Relaxed structures: GaAlAs2

Biaxial strain was applied to GaAlAs2 in the (001) plane. Positive strain is tensile. Indices refer to the conventional cell of the ordered crystal (Cm). On the hexagonal axes of the simpler crystal in which Al and Ga aren't told apart, (001) is of the type {10-11}. The atoms and the rest of the lattice relaxed, so that the only stress is the imposed one.

GaAlAs2 (Cm), relaxed in PBEsol (GPAW):
{"group": "Cm", "cell": {"a": 14.918, "b": 4.013, "c": 9.58, "beta": 105.83}, "sites": [["Al", "2a", 0.0555, 0.5, 0.1117], ["Al", "2a", 0.1109, 0.5, 0.722], ["Al", "2a", 0.2778, 0, 0.0559], ["As", "2a", 0.0971, 0, 0.5701], ["As", "2a", 0.1526, 0, 0.1796], ["As", "2a", 0.2636, 0.5, 0.9032], ["As", "2a", 0.3192, 0.5, 0.5141], ["As", "2a", 0.4307, 0, 0.2358], ["As", "2a", 0.4865, 0, 0.8473], ["Ga", "2a", 0.2216, 0, 0.4446], ["Ga", "2a", 0.3884, 0.5, 0.7784], ["Ga", "2a", 0.444, 0.5, 0.3893]]}

GaAlAs2 (Cm), -1% biaxial strain in the (001) plane, relaxed in r2SCAN (VASP):
{"group": "Cm", "cell": {"a": 14.744, "b": 3.96, "c": 9.62, "beta": 105.74}, "sites": [["Al", "2a", 0.0553, 0.5, 0.1118], ["Al", "2a", 0.1105, 0.5, 0.7211], ["Al", "2a", 0.2774, 0, 0.0553], ["As", "2a", 0.0967, 0, 0.5687], ["As", "2a", 0.1536, 0, 0.1817], ["As", "2a", 0.2632, 0.5, 0.9021], ["As", "2a", 0.3201, 0.5, 0.5155], ["As", "2a", 0.4302, 0, 0.2354], ["As", "2a", 0.4872, 0, 0.8487], ["Ga", "2a", 0.2217, 0, 0.4447], ["Ga", "2a", 0.3883, 0.5, 0.7781], ["Ga", "2a", 0.4437, 0.5, 0.3887]]}

GaAlAs2 (Cm), -1% biaxial strain in the (001) plane, relaxed in PBEsol (GPAW):
{"group": "Cm", "cell": {"a": 14.772, "b": 3.972, "c": 9.65, "beta": 105.7}, "sites": [["Al", "2a", 0.0554, 0.5, 0.1115], ["Al", "2a", 0.1106, 0.5, 0.7212], ["Al", "2a", 0.2775, 0, 0.0553], ["As", "2a", 0.0967, 0, 0.5692], ["As", "2a", 0.1535, 0, 0.1814], ["As", "2a", 0.2631, 0.5, 0.9024], ["As", "2a", 0.32, 0.5, 0.5157], ["As", "2a", 0.4303, 0, 0.2352], ["As", "2a", 0.4874, 0, 0.849], ["Ga", "2a", 0.2215, 0, 0.4444], ["Ga", "2a", 0.3883, 0.5, 0.7781], ["Ga", "2a", 0.4437, 0.5, 0.3887]]}

GaAlAs2 (Cm), +1% biaxial strain in the (001) plane, relaxed in r2SCAN (VASP):
{"group": "Cm", "cell": {"a": 15.042, "b": 4.04, "c": 9.494, "beta": 106.0}, "sites": [["Al", "2a", 0.0554, 0.5, 0.1122], ["Al", "2a", 0.1111, 0.5, 0.7226], ["Al", "2a", 0.2779, 0, 0.0565], ["As", "2a", 0.0976, 0, 0.5705], ["As", "2a", 0.152, 0, 0.1783], ["As", "2a", 0.2641, 0.5, 0.9037], ["As", "2a", 0.3187, 0.5, 0.5126], ["As", "2a", 0.4309, 0, 0.2366], ["As", "2a", 0.4857, 0, 0.8457], ["Ga", "2a", 0.2217, 0, 0.4449], ["Ga", "2a", 0.3885, 0.5, 0.7784], ["Ga", "2a", 0.4444, 0.5, 0.3901]]}

GaAlAs2 (Cm), +1% biaxial strain in the (001) plane, relaxed in PBEsol (GPAW):
{"group": "Cm", "cell": {"a": 15.07, "b": 4.053, "c": 9.509, "beta": 105.96}, "sites": [["Al", "2a", 0.0555, 0.5, 0.1119], ["Al", "2a", 0.1112, 0.5, 0.7228], ["Al", "2a", 0.278, 0, 0.0565], ["As", "2a", 0.0976, 0, 0.571], ["As", "2a", 0.1518, 0, 0.1778], ["As", "2a", 0.2641, 0.5, 0.9041], ["As", "2a", 0.3185, 0.5, 0.5125], ["As", "2a", 0.431, 0, 0.2364], ["As", "2a", 0.4857, 0, 0.8456], ["Ga", "2a", 0.2217, 0, 0.4448], ["Ga", "2a", 0.3885, 0.5, 0.7786], ["Ga", "2a", 0.4444, 0.5, 0.3901]]}

GaAlAs2 (Cm), +2% biaxial strain in the (001) plane, relaxed in r2SCAN (VASP):
{"group": "Cm", "cell": {"a": 15.191, "b": 4.08, "c": 9.432, "beta": 106.13}, "sites": [["Al", "2a", 0.0554, 0.5, 0.1123], ["Al", "2a", 0.1113, 0.5, 0.7233], ["Al", "2a", 0.2782, 0, 0.0571], ["As", "2a", 0.098, 0, 0.5715], ["As", "2a", 0.1512, 0, 0.1766], ["As", "2a", 0.2645, 0.5, 0.9046], ["As", "2a", 0.3181, 0.5, 0.5111], ["As", "2a", 0.4313, 0, 0.2371], ["As", "2a", 0.485, 0, 0.8442], ["Ga", "2a", 0.2218, 0, 0.4449], ["Ga", "2a", 0.3884, 0.5, 0.7786], ["Ga", "2a", 0.4447, 0.5, 0.3907]]}

GaAlAs2 (Cm), +2% biaxial strain in the (001) plane, relaxed in PBEsol (GPAW):
{"group": "Cm", "cell": {"a": 15.22, "b": 4.093, "c": 9.438, "beta": 106.1}, "sites": [["Al", "2a", 0.0555, 0.5, 0.112], ["Al", "2a", 0.1115, 0.5, 0.7237], ["Al", "2a", 0.2783, 0, 0.0572], ["As", "2a", 0.0981, 0, 0.572], ["As", "2a", 0.151, 0, 0.1759], ["As", "2a", 0.2645, 0.5, 0.905], ["As", "2a", 0.3178, 0.5, 0.5108], ["As", "2a", 0.4314, 0, 0.237], ["As", "2a", 0.4849, 0, 0.8439], ["Ga", "2a", 0.2217, 0, 0.4449], ["Ga", "2a", 0.3885, 0.5, 0.7788], ["Ga", "2a", 0.4448, 0.5, 0.3908]]}

GaAlAs2 (Cm), +2% biaxial strain in the (001) plane, other dimensions held, relaxed in r2SCAN (VASP):
{"group": "Cm", "cell": {"a": 15.191, "b": 4.08, "c": 9.571, "beta": 106.15}, "sites": [["Al", "2a", 0.0554, 0.5, 0.1121], ["Al", "2a", 0.1111, 0.5, 0.7226], ["Al", "2a", 0.2779, 0, 0.0565], ["As", "2a", 0.0977, 0, 0.5708], ["As", "2a", 0.1519, 0, 0.1781], ["As", "2a", 0.2642, 0.5, 0.9039], ["As", "2a", 0.3186, 0.5, 0.5125], ["As", "2a", 0.431, 0, 0.2366], ["As", "2a", 0.4857, 0, 0.8456], ["Ga", "2a", 0.2217, 0, 0.4448], ["Ga", "2a", 0.3884, 0.5, 0.7784], ["Ga", "2a", 0.4444, 0.5, 0.3901]]}

GaAlAs2 (Cm), +2% biaxial strain in the (001) plane, other dimensions held, relaxed in PBEsol (GPAW):
{"group": "Cm", "cell": {"a": 15.22, "b": 4.093, "c": 9.594, "beta": 106.12}, "sites": [["Al", "2a", 0.0554, 0.5, 0.1119], ["Al", "2a", 0.1112, 0.5, 0.7228], ["Al", "2a", 0.278, 0, 0.0565], ["As", "2a", 0.0977, 0, 0.5712], ["As", "2a", 0.1517, 0, 0.1777], ["As", "2a", 0.2642, 0.5, 0.9042], ["As", "2a", 0.3185, 0.5, 0.5124], ["As", "2a", 0.4311, 0, 0.2364], ["As", "2a", 0.4857, 0, 0.8456], ["Ga", "2a", 0.2217, 0, 0.4447], ["Ga", "2a", 0.3885, 0.5, 0.7786], ["Ga", "2a", 0.4444, 0.5, 0.39]]}
